Trigonal In6GaN7 from first principles

The starting structure is that of InN (Fm-3m), with 1/7 of the In replaced by Ga in one ordered arrangement.

Method
r2SCAN: meta-GGA DFT (our DFT code), gave the structure
PBEsol: plane-wave DFT (our DFT code), relaxed for itself
PET-MAD-S 1.6: machine-learned potential, relaxed for itself

Computing times, on virtual CPUs of a shared AMD EPYC server
Method | k-points | One run
r2SCAN (our DFT code) | 6×6×6 | 71 s on 1 CPU
r2SCAN (VASP) | 6×6×6 | not given
PBEsol (our DFT code) | 6×6×6 | 36 s on 1 CPU
r2SCAN+D3(BJ)-ATM (our DFT code) | 6×6×6 | 36 s on 1 CPU
HSE06 (our DFT code) | 2×2×2 | 31 s on 1 CPU
PET-MAD-S 1.6 | n/a | under 1 s on 1 CPU
One run is the wall time to compute the 14-atom cell from scratch, at fixed geometry with those k-points, plus any analysis of its bands, orbitals and charges, which differs between methods. Semilocal runs correct the energies, forces and stresses of HSE06 (our DFT code) for a coarse k-mesh, and a single run's time leaves them out.

The density of states is a broadened average over interpolated bands, and can be 20% or more from the value at the Fermi level itself. A review of the runs doubts the density of states from PBEsol (our DFT code), as the average over energy may be far from the value at the Fermi level itself, and can even change the other way.

Structure
The crystal is trigonal (R-3). Its primitive cell in extended XYZ format, in Å:
14
Lattice="4.3024 2.484 2.6581 -4.3024 2.484 2.6581 0 -4.968 2.6581" pbc="T T T"
N 1.203 -1.347 5.253
N -1.203 1.347 2.721
N 0.565 1.715 5.253
N -1.768 -0.369 5.253
N 0 0 0
N 1.768 0.369 2.721
N -0.565 -1.715 2.721
Ga 0 0 3.987
In -2.456 -2.121 3.967
In -0.609 3.187 3.967
In -3.065 1.066 4.008
In 3.065 -1.066 3.967
In 0.609 -3.187 4.008
In 2.456 2.121 4.008

In has 6 N at 2.28 to 2.41 Å; Ga has 6 N at 2.21 Å.

Properties
Formation energy (eV/atom): r2SCAN gives 0.067, PBEsol gives 0.149, PET-MAD-S 1.6 gives 0.037
Bulk modulus (GPa): PBEsol gives 182, PET-MAD-S 1.6 gives 190
Density of states within 0.4 eV of E_F (states/eV per atom): PBEsol gives 0.13
Shear modulus (GPa): PBEsol gives 107, PET-MAD-S 1.6 gives 107

The tight-binding model GFN1-xTB disagrees on the shear modulus, giving 72 GPa.

Stability
At 0 K, PBEsol finds no imaginary vibration at the zone centre. In r2SCAN it is unstable against its elements.